SnPt4Se10 (P-3m1)

The starting structure is that of PtSe2 (P-3m1), with 1/5 of the Pt replaced by Sn in one ordered arrangement.

Method
r2SCAN+D3(BJ): meta-GGA DFT (our DFT code), gave the structure
rVV10: plane-wave DFT (our DFT code), relaxed for itself
HISS: hybrid DFT (our DFT code), at the r2SCAN+D3(BJ) geometry
HSE06+D3(BJ): hybrid DFT (our DFT code), relaxed for itself

Computing times, on virtual CPUs of a shared AMD EPYC server
Method | k-points | One run
r2SCAN+D3(BJ) (our DFT code) | 9×9×1 | 64 s on 1 CPU
r2SCAN+D3(BJ) (VASP) | 9×9×1 | not given
rVV10 (our DFT code) | 9×9×1 | 38 s on 1 CPU
OFR2 (VASP) | 9×9×1 | not given
rSCAN (GPAW) | 9×9×1 | not given
HISS (our DFT code) | 9×9×1 | 54 s on 8 CPUs
HSE06+D3(BJ) (our DFT code) | 9×9×1 | 38 s on 8 CPUs
One run is the wall time to compute the 15-atom cell from scratch, at fixed geometry with those k-points, plus any analysis of its bands, orbitals and charges, which differs between methods.

HSE06+D3(BJ) (our DFT code): In tests on layered crystals, this functional made a layer's own lattice about 1% too small, and put the layers about 3% too close. HISS tends to make a metal's bands too wide and its moments too large, so a GGA is often nearer to measurement. HSE06+D3(BJ) tends to make a metal's bands too wide and its moments too large, so a GGA is often nearer to measurement. HISS is a doubly range-separated hybrid on PBE, with exact exchange only at middle range. The density of states is a broadened average over interpolated bands, and can be 20% or more from the value at the Fermi level itself.

Structure
{"space_group": "P-3m1 (No. 164)", "abc_angstrom": [3.745, 3.745, 27.191], "angles": [90, 90, 120], "sites": [["Se", "2d", 0.6667, 0.3333, 0.1675], ["Se", "2d", 0.3333, 0.6667, 0.0589], ["Se", "2d", 0.6667, 0.3333, 0.358], ["Se", "2d", 0.3333, 0.6667, 0.2621], ["Se", "2d", 0.3333, 0.6667, 0.4526], ["Sn", "1a", 0, 0, 0], ["Pt", "2c", 0, 0, 0.2151], ["Pt", "2c", 0, 0, 0.4053]]}

Properties
Method | Formation energy (eV/atom) | Bulk modulus (GPa) | Density of states within 0.4 eV of E_F (states/eV per atom) | Shear modulus (GPa)
r2SCAN+D3(BJ) | −0.440 | n/a | 0.16 | n/a
rVV10 | −0.341 | 49 | 0.27 | 25
HISS | n/a | n/a | 0.05 | n/a
HSE06+D3(BJ) | −0.460 | 65 | 0.14 | 38

The tight-binding model GFN1-xTB disagrees on the density of states within 0.4 eV of E_F, giving 0.45 states/eV per atom.

Stability
At 0 K, rVV10 finds no imaginary vibration at the zone centre.